Relaxed structures: CrRh4

The outermost plane of Rh on both faces of a (110) film of CrRh4 was replaced by Co, Cu or Ir. The film has 15 atoms in its cell. They relaxed, at the in-plane lattice that an earlier step gave it.

A (110) film of CrRh4, about 13 Å thick ({210} on the underlying cubic axes), spin-polarized, relaxed in PBEsol:
15
Lattice="4.5882 -0.0002 0 -1.5378 3.4275 0 0 0 24.7237" pbc="T T F"
Rh 2.351 3.113 6.648
Rh 1.536 0.689 7.389
Cr -0.753 1.721 8.12
Rh 1.507 2.735 9.003
Rh 0.743 0.333 9.877
Rh 3.081 1.382 10.686
Rh 0.76 2.4 11.556
Cr 0 0 12.362
Rh 2.291 1.028 13.168
Rh -0.03 2.045 14.038
Rh 2.308 3.094 14.847
Rh 1.543 0.692 15.721
Cr 3.803 1.706 16.603
Rh 1.514 2.738 17.335
Rh 0.7 0.314 18.075

A (110) film of CrRh4, about 13 Å thick ({210} on the underlying cubic axes), spin-polarized, relaxed in r2SCAN (doubtful):
15
Lattice="4.5882 -0.0002 0 -1.5378 3.4275 0 0 0 24.7237" pbc="T T F"
Rh 2.292 3.087 6.491
Rh 1.507 0.676 7.261
Cr 3.817 1.712 8.041
Rh 1.492 2.728 8.932
Rh 0.742 0.333 9.819
Rh 3.059 1.372 10.653
Rh 0.75 2.395 11.533
Cr 0 0 12.362
Rh 2.3 1.032 13.19
Rh -0.009 2.055 14.07
Rh 2.308 3.094 14.905
Rh 1.559 0.699 15.792
Cr -0.766 1.715 16.683
Rh 1.543 2.751 17.462
Rh 0.758 0.34 18.232

A (110) film of CrRh4, about 13 Å thick ({210} on the underlying cubic axes), with Co for the outermost Rh, spin-polarized, relaxed in PBEsol:
15
Lattice="4.5882 -0.0002 0 -1.5378 3.4275 0 0 0 24.4262" pbc="T T F"
Co 2.414 3.142 6.648
Rh 1.557 0.698 7.2
Cr -0.757 1.719 8.08
Rh 1.522 2.742 8.836
Rh 0.738 0.331 9.701
Rh 3.077 1.381 10.541
Rh 0.763 2.401 11.405
Cr 0 0 12.213
Rh 2.288 1.026 13.021
Rh -0.027 2.047 13.885
Rh 2.312 3.096 14.726
Rh 1.528 0.686 15.59
Cr 3.808 1.708 16.346
Rh 1.494 2.729 17.226
Co 0.637 0.286 17.779

A (110) film of CrRh4, about 13 Å thick ({210} on the underlying cubic axes), with Co for the outermost Rh, spin-polarized, relaxed in r2SCAN (doubtful):
15
Lattice="4.5882 -0.0002 0 -1.5378 3.4275 0 0 0 24.4262" pbc="T T F"
Co 2.234 3.061 6.439
Rh 1.477 0.663 7.059
Cr -0.759 1.718 8.004
Rh 1.506 2.735 8.766
Rh 0.737 0.331 9.659
Rh 3.042 1.365 10.514
Rh 0.76 2.4 11.366
Cr 0 0 12.213
Rh 2.29 1.028 13.06
Rh 0.008 2.062 13.913
Rh 2.314 3.097 14.767
Rh 1.544 0.693 15.66
Cr 3.81 1.709 16.422
Rh 1.573 2.765 17.368
Co 0.816 0.366 17.987

A (110) film of CrRh4, about 13 Å thick ({210} on the underlying cubic axes), with Cu for the outermost Rh, spin-polarized, relaxed in PBEsol:
15
Lattice="4.5882 -0.0002 0 -1.5378 3.4275 0 0 0 24.4262" pbc="T T F"
Cu 2.303 3.092 6.499
Rh 1.521 0.682 7.217
Cr -0.744 1.725 8.075
Rh 1.517 2.739 8.843
Rh 0.738 0.331 9.708
Rh 3.07 1.377 10.556
Rh 0.763 2.401 11.392
Cr 0 0 12.213
Rh 2.287 1.026 13.035
Rh -0.019 2.05 13.87
Rh 2.313 3.096 14.718
Rh 1.533 0.688 15.583
Cr 3.794 1.702 16.351
Rh 1.529 2.745 17.209
Cu 0.748 0.336 17.928

A (110) film of CrRh4, about 13 Å thick ({210} on the underlying cubic axes), with Cu for the outermost Rh, spin-polarized, relaxed in r2SCAN:
15
Lattice="4.5882 -0.0002 0 -1.5378 3.4275 0 0 0 24.4262" pbc="T T F"
Cu 2.249 3.068 6.382
Rh 1.497 0.672 7.114
Cr 3.818 1.713 7.956
Rh 1.499 2.731 8.786
Rh 0.74 0.332 9.661
Rh 3.052 1.369 10.524
Rh 0.756 2.398 11.363
Cr 0 0 12.213
Rh 2.294 1.029 13.064
Rh -0.002 2.058 13.902
Rh 2.311 3.095 14.765
Rh 1.551 0.696 15.64
Cr -0.768 1.714 16.47
Rh 1.553 2.755 17.312
Cu 0.802 0.36 18.044

A (110) film of CrRh4, about 13 Å thick ({210} on the underlying cubic axes), with Ir for the outermost Rh, spin-polarized, relaxed in PBEsol:
15
Lattice="4.5882 -0.0002 0 -1.5378 3.4275 0 0 0 24.4262" pbc="T T F"
Ir 2.392 3.132 6.555
Rh 1.564 0.702 7.2
Cr -0.744 1.725 7.936
Rh 1.496 2.73 8.869
Rh 0.745 0.334 9.737
Rh 3.081 1.382 10.536
Rh 0.759 2.399 11.404
Cr 0 0 12.213
Rh 2.291 1.028 13.022
Rh -0.03 2.045 13.891
Rh 2.305 3.093 14.69
Rh 1.555 0.698 15.557
Cr 3.795 1.702 16.49
Rh 1.487 2.726 17.226
Ir 0.658 0.295 17.871

A (110) film of CrRh4, about 13 Å thick ({210} on the underlying cubic axes), with Ir for the outermost Rh, spin-polarized, relaxed in r2SCAN (doubtful):
15
Lattice="4.5882 -0.0002 0 -1.5378 3.4275 0 0 0 24.4262" pbc="T T F"
Ir 2.333 3.105 6.413
Rh 1.529 0.686 7.041
Cr -0.764 1.716 7.908
Rh 1.485 2.725 8.794
Rh 0.739 0.331 9.679
Rh 3.054 1.37 10.498
Rh 0.752 2.396 11.383
Cr 0 0 12.213
Rh 2.299 1.031 13.043
Rh -0.004 2.057 13.929
Rh 2.312 3.096 14.747
Rh 1.565 0.702 15.633
Cr 3.815 1.712 16.519
Rh 1.522 2.741 17.386
Ir 0.718 0.322 18.013
